Relaxed structures: K2SnO3

In K2SnO3, a fraction x of the Sn atoms was replaced by Si. Every composition used one cell of 24 atoms with 4 of these sites, and the atoms and the lattice relaxed.

K2SnO3 (Pnma), relaxed in r2SCAN (VASP):
{"group": "Pnma", "cell": {"a": 5.755, "b": 10.343, "c": 7.048}, "sites": [["K", "8d", 0.2334, 0.5879, 0.8864], ["O", "4c", 0.1604, 0.25, 0.1078], ["O", "8d", 0.0067, 0.6204, 0.274], ["Sn", "4c", 0.2323, 0.25, 0.8402]]}

K8Sn3SiO12 (Pm), unstable to distortion according to a learned potential, relaxed in r2SCAN (VASP):
{"group": "Pm", "cell": {"a": 5.566, "b": 10.18, "c": 7.048, "beta": 90.19}, "sites": [["K", "2c", 0.2451, 0.3462, 0.8809], ["K", "2c", 0.2645, 0.1667, 0.3943], ["K", "2c", 0.7422, 0.3417, 0.6022], ["K", "2c", 0.7667, 0.1662, 0.1158], ["O", "1a", 0.1606, 0, 0.1153], ["O", "1a", 0.6661, 0, 0.3939], ["O", "1b", 0.2837, 0.5, 0.56], ["O", "1b", 0.7873, 0.5, 0.8926], ["O", "2c", 0.0028, 0.1328, 0.7285], ["O", "2c", 0.0377, 0.3803, 0.2626], ["O", "2c", 0.4853, 0.3801, 0.2489], ["O", "2c", 0.5034, 0.1325, 0.7822], ["Si", "1b", 0.2645, 0.5, 0.3296], ["Sn", "1a", 0.2393, 0, 0.8495], ["Sn", "1a", 0.7393, 0, 0.6614], ["Sn", "1b", 0.7639, 0.5, 0.1666]]}

K8Sn3SiO12 (Pm), unstable to distortion according to a learned potential, relaxed in LDA (SIESTA):
{"group": "Pm", "cell": {"a": 5.554, "b": 10.024, "c": 6.787, "beta": 90.32}, "sites": [["K", "2c", 0.238, 0.3457, 0.8814], ["K", "2c", 0.268, 0.1678, 0.3982], ["K", "2c", 0.7328, 0.3401, 0.5999], ["K", "2c", 0.7701, 0.1686, 0.1131], ["O", "1a", 0.1381, 0, 0.1288], ["O", "1a", 0.6446, 0, 0.3807], ["O", "1b", 0.3105, 0.5, 0.5704], ["O", "1b", 0.8186, 0.5, 0.8801], ["O", "2c", 0.0004, 0.1363, 0.7253], ["O", "2c", 0.0414, 0.3778, 0.2708], ["O", "2c", 0.4863, 0.3772, 0.2408], ["O", "2c", 0.5012, 0.1359, 0.7865], ["Si", "1b", 0.2705, 0.5, 0.3329], ["Sn", "1a", 0.2361, 0, 0.8559], ["Sn", "1a", 0.7358, 0, 0.6564], ["Sn", "1b", 0.7693, 0.5, 0.1629]]}

K4SnSiO6 (P21/m), relaxed in PBEsol (VASP):
{"group": "P2_1/m", "cell": {"a": 5.427, "b": 9.984, "c": 6.981, "beta": 90.25}, "sites": [["K", "4f", 0.2423, 0.5918, 0.878], ["K", "4f", 0.2593, 0.0876, 0.406], ["O", "2e", 0.2057, 0.25, 0.1183], ["O", "2e", 0.2867, 0.75, 0.5617], ["O", "4f", 0.031, 0.6267, 0.2634], ["O", "4f", 0.4804, 0.6265, 0.2421], ["Si", "2e", 0.2607, 0.75, 0.3281], ["Sn", "2e", 0.2395, 0.25, 0.8421]]}

K4SnSiO6 (P21/m), relaxed in LDA (SIESTA):
{"group": "P2_1/m", "cell": {"a": 5.392, "b": 9.788, "c": 6.806, "beta": 90.36}, "sites": [["K", "4f", 0.239, 0.5916, 0.8777], ["K", "4f", 0.2639, 0.0867, 0.4108], ["O", "2e", 0.1874, 0.25, 0.1287], ["O", "2e", 0.3007, 0.75, 0.5656], ["O", "4f", 0.0318, 0.6243, 0.2664], ["O", "4f", 0.4792, 0.6239, 0.2355], ["Si", "2e", 0.2624, 0.75, 0.3285], ["Sn", "2e", 0.2378, 0.25, 0.8476]]}

K8SnSi3O12 (Pm), unstable to distortion according to a learned potential, relaxed in LDA (SIESTA):
{"group": "Pm", "cell": {"a": 5.143, "b": 9.661, "c": 6.803, "beta": 90.23}, "sites": [["K", "2c", 0.252, 0.3455, 0.8897], ["K", "2c", 0.2635, 0.1673, 0.4091], ["K", "2c", 0.7511, 0.3465, 0.5981], ["K", "2c", 0.7568, 0.1613, 0.1158], ["O", "1a", 0.2031, 0, 0.1297], ["O", "1a", 0.7081, 0, 0.4256], ["O", "1b", 0.2562, 0.5, 0.5608], ["O", "1b", 0.7536, 0.5, 0.926], ["O", "2c", 0.0043, 0.3818, 0.2435], ["O", "2c", 0.5037, 0.3819, 0.2428], ["O", "2c", 0.5273, 0.1288, 0.7567], ["O", "2c", 0.9811, 0.1282, 0.7247], ["Si", "1a", 0.7459, 0, 0.662], ["Si", "1b", 0.2541, 0.5, 0.3203], ["Si", "1b", 0.7538, 0.5, 0.1661], ["Sn", "1a", 0.2455, 0, 0.8487]]}

K2SiO3 (Cmcm), relaxed in PBEsol (VASP):
{"group": "Cmcm", "cell": {"a": 9.749, "b": 6.884, "c": 5.004}, "sites": [["K", "8g", 0.1581, 0.3538, 0.75], ["O", "4c", 0, 0.3157, 0.25], ["O", "8e", 0.1178, 0, 0], ["Si", "4c", 0, 0.0772, 0.25]]}

K2SiO3 (Cmcm), relaxed in r2SCAN (VASP):
{"group": "Cmcm", "cell": {"a": 9.754, "b": 6.915, "c": 4.991}, "sites": [["K", "8g", 0.1581, 0.3539, 0.75], ["O", "4c", 0, 0.3126, 0.25], ["O", "8e", 0.1169, 0, 0], ["Si", "4c", 0, 0.0764, 0.25]]}

K2SiO3 (Cmcm), relaxed in LDA (SIESTA):
{"group": "Cmcm", "cell": {"a": 9.518, "b": 6.734, "c": 4.951}, "sites": [["K", "8g", 0.1575, 0.3528, 0.75], ["O", "4c", 0, 0.3213, 0.25], ["O", "8e", 0.1201, 0, 0], ["Si", "4c", 0, 0.0791, 0.25]]}
